Crystal record: Sb2N4SeS3 (Cm)

Sb2N4SeS3 was built from SbN2Se2 (C2/m) by replacing 75% of the Se by S in an ordered pattern.

r2SCAN+D3(BJ): meta-GGA DFT, gave the structure
HSE06+D3(BJ): hybrid DFT, relaxed for itself
rVV10: plane-wave DFT, relaxed for itself

Computing times, on virtual CPUs of a shared AMD EPYC server
Method | k-points | One run
r2SCAN+D3(BJ) | 8×5×8 | 2.9 min on 1 CPU
rVV10 | 8×5×8 | 1.9 min on 1 CPU
HSE06+D3(BJ) | 8×5×8 | 85 s on 8 CPUs
One run is the wall time to compute the 10-atom cell from scratch, at fixed geometry with those k-points, plus any analysis of its bands, orbitals and charges, which differs between methods.

The formation energy's elemental references include the S8 molecule. HSE06+D3(BJ): In tests on layered crystals, this functional made a layer's own lattice about 1% too small, and put the layers about 3% too close. HSE06+D3(BJ) tends to make a metal's bands too wide and its moments too large, so a GGA is often nearer to measurement. The density of states is a broadened average over interpolated bands, and can be 20% or more from the value at the Fermi level itself.

The crystal is monoclinic (Cm). Its primitive cell in POSCAR format:
Sb2N4SeS3
1.0
0 3.7221 0
-6.4847 0 -0.4702
-2.724 1.8611 9.5321
N S Se Sb
4 3 1 2
Direct
0.7307 0.6806 0.5387
0.2265 0.1729 0.547
0.7719 0.821 0.4563
0.2651 0.3194 0.4697
0.5808 0.2186 0.8384
0.0806 0.7172 0.8388
0.4247 0.7829 0.1506
0.9152 0.2833 0.1696
0.0027 0.0007 0.9947
0.5019 0.5034 0.9962

Property | Method and value
Formation energy (eV/atom) | r2SCAN+D3(BJ) gives −0.122, HSE06+D3(BJ) gives −0.086, rVV10 gives −0.112
Volume per atom (Å³) | r2SCAN+D3(BJ) gives 23.48, HSE06+D3(BJ) gives 22.79, rVV10 gives 23.92
Bulk modulus (GPa) | rVV10 gives 17
Density of states within 0.4 eV of E_F (states/eV per atom) | r2SCAN+D3(BJ) gives 0.34, HSE06+D3(BJ) gives 0.28, rVV10 gives 0.37
Shear modulus (GPa) | rVV10 gives 7

It has no band gap in r2SCAN+D3(BJ), and the states at the Fermi level are mainly S p and Sb s. It has none in HSE06+D3(BJ) either.

At 0 K, r2SCAN+D3(BJ) finds no imaginary vibration at the zone centre.